Trigonal Ta5TiCN5 from first principles

This crystal was modelled from Ta5VCN5 (P3m1; itself made from TaN by substitution) by replacing V by Ti.

The geometry is from r2SCAN (500 eV cutoff) under symmetry constraints. Values from the hybrid HSE06 follow a separate relaxation.

Computing times, on virtual CPUs of a shared AMD EPYC server
Method | k-points | One run
r2SCAN | 12×12×2 | 60 s on 1 CPU
r2SCAN+SOC | 12×12×2 | 2.3 min on 6 CPUs
HSE06 | 11×11×2 | 92 s on 4 CPUs
PBEsol+DMFT (w2dynamics) | 16×16×2 | not given
One run is the wall time to compute the 12-atom cell from scratch, at fixed geometry with those k-points, plus any analysis of its bands, orbitals and charges, which differs between methods. DMFT's k-points and times are for primitive cells, which can have fewer atoms, and one run covers its bands and all the iterations of its loop.

The formation energy's elemental references include diamond-cubic C. The resistivity is only the part that phonons cause in a perfect, ordered crystal, by the Boltzmann equation with harmonic phonons and no thermal expansion. In tests, half of 74 compounds measured 1.1 to 2 times r2SCAN's value, or 1.2 to 2.1 times PBEsol's, in part from their defects. A quarter measured more, carbides often several times as much, and a few about a third less than was computed. Spin-orbit coupling is left out, and can matter with Ta: in tests with Ta, W, Re, Ir and Pt, leaving it out put the resistivity 4 to 36% low. The mean over directions is the inverse of the mean conductivity, and is near a polycrystal's value. HSE06 tends to make a metal's bands too wide and its moments too large, so a GGA is often nearer to measurement.

data_Ta5TiCN5
_symmetry_space_group_name_H-M 'P3m1'
_symmetry_Int_Tables_number 156
_cell_length_a 2.95
_cell_length_b 2.95
_cell_length_c 17.062
_cell_angle_alpha 90
_cell_angle_beta 90
_cell_angle_gamma 120
loop_
_atom_site_label
_atom_site_fract_x
_atom_site_fract_y
_atom_site_fract_z
C1 0 0 0.5009
N1 0 0 0.9976
N2 0 0 0.1637
N3 0 0 0.3304
N4 0 0 0.6713
N5 0 0 0.8361
Ti1 0.3333 0.6667 0.9165
Ta1 0.3333 0.6667 0.0791
Ta2 0.3333 0.6667 0.248
Ta3 0.3333 0.6667 0.4178
Ta4 0.3333 0.6667 0.5843
Ta5 0.3333 0.6667 0.7543

Formation energy (eV/atom): r2SCAN gives −1.217, HSE06 gives −1.154
Volume per atom (Å³): r2SCAN gives 10.72, HSE06 gives 10.62
Resistivity from phonons at 300 K (mean over directions), in μΩ cm: r2SCAN gives 33.1

It has no band gap in r2SCAN, and the states at the Fermi level are mainly Ta d and Ti d. It has none in HSE06 either. PBEsol in a DFT program disagrees on the resistivity from phonons at 300 K (mean over directions), giving 24.4 μΩ cm. Dynamical mean-field theory (PBEsol+DMFT in w2dynamics; U = 4.6 eV and J = 0.57 eV on Ti d; a static U of 6 eV on N p) describes the paramagnet at 600 K. Such results depend on U and J, and some true Mott insulators stay metals. The paramagnet is a Fermi liquid. It has a mass enhancement of 1.1 and no large unscreened d moment.

At 0 K, r2SCAN finds no imaginary vibration in a supercell of 600 atoms.